Computed properties of SrMnCl4 (P2/m)

SrMnCl4 was derived from CaMnCl4 (P2/m) by replacing Ca by Sr.

The geometry is from r2SCAN+rVV10 (VASP, 500 eV cutoff) under symmetry constraints. Single-point runs followed with the hybrid HSE06 (VASP). Values from rev-vdW-DF2 (VASP) follow a separate relaxation.

Computing times, on virtual CPUs of a shared Intel Xeon server
Method | k-points | One run
r2SCAN+rVV10 (VASP) | 5×7×4 | not given
rev-vdW-DF2 (VASP) | 5×7×4 | not given
r2SCAN (VASP) | 5×7×4 | not given
MGGAC (VASP) | 5×7×4 | not given
M11 (VASP) | 3×4×2 | not given
HSE06 (VASP) | 3×4×2 | not given
HSE06+BSE (VASP) | 5×7×4 | not given
PBEsol+DMFT (w2dynamics) | 10×6×6 | 9.4 min on 8 CPUs
One run is the wall time to compute the 6-atom cell from scratch, at fixed geometry with those k-points, plus any analysis of its bands, orbitals and charges, which differs between methods. The time of a method with +BSE in its name includes its semilocal bands and screening, but not the run whose gap it borrows. DMFT's k-points and times are for primitive cells, which can have fewer atoms, and one run covers its bands and all the iterations of its loop.

The formation energy's elemental references include antiferromagnetic fcc Mn. The spins were started parallel, and another order may lie lower.

The crystal is monoclinic (P2/m). Its primitive cell in extended XYZ format, in Å:
6
Lattice="5.7651 0 0.0529 0 3.9674 0 -0.3001 0 7.0239" pbc="T T T"
Cl 1.244 0 2.585
Cl 4.221 0 4.492
Cl 1.23 1.984 5.645
Cl 4.235 1.984 1.431
Sr 0 0 0
Mn -0.15 1.984 3.512

Band gap (eV): r2SCAN+rVV10 gives 3.31, HSE06 gives 4.95, rev-vdW-DF2 gives 1.96
Formation energy (eV/atom): r2SCAN+rVV10 gives −2.185, rev-vdW-DF2 gives −1.848
Spin moment per atom (μB): r2SCAN+rVV10 gives 0.83, HSE06 gives 0.83, rev-vdW-DF2 gives 0.83
Volume per atom (Å³): r2SCAN+rVV10 gives 26.79, rev-vdW-DF2 gives 26.68
Bulk modulus (GPa): r2SCAN+rVV10 gives 19, rev-vdW-DF2 gives 19

In r2SCAN+rVV10 the valence edge is mainly Mn d and Cl p; the conduction edge is mainly Mn d. M11 typically makes a semiconductor's gap 4.2 eV too wide. The hybrid M11 in the program VASP disagrees on the band gap, giving 10.27 eV. Local-orbital LDA in the program SIESTA disagrees on the volume per atom, giving 24.33 Å³. Dynamical mean-field theory (PBEsol+DMFT in w2dynamics; U = 6.8 eV and J = 0.76 eV on Mn d; a static U of 4 eV on Cl p) describes the paramagnet at 600 K. Such results depend on U and J. The paramagnet is an insulator, but the Monte Carlo doesn't settle the size of its gap. It has unscreened d moments of up to 4.9 μB. Excitons were added by the Bethe-Salpeter equation (HSE06+BSE, in VASP), on r2SCAN bands moved rigidly to the gap of HSE06. In tests, such excitons' binding energies lay 10 to 90% above those of published calculations. The ions are held still. In a polar crystal their screening weakens the real binding, at times severalfold if it is well under 1 eV. In a magnet the binding energy is rough, and excitons that flip a spin are left out. The equation's k-mesh and limited bands can put its refractive index 5% off, or 10% near the absorption edge. HSE06's gap is often 1 to 3 eV too narrow in a wide-gap crystal, and about 1 eV in a thin film, which puts the excitons too low by as much, and an index up to 15% too high. In HSE06+BSE, the lowest direct exciton's binding energy is 1.05 eV, the lowest bright exciton's energy is 4.79 eV and the mean refractive index at 589 nm is 1.76. The binding energy counts from the smallest direct gap, and that exciton is dark or weak.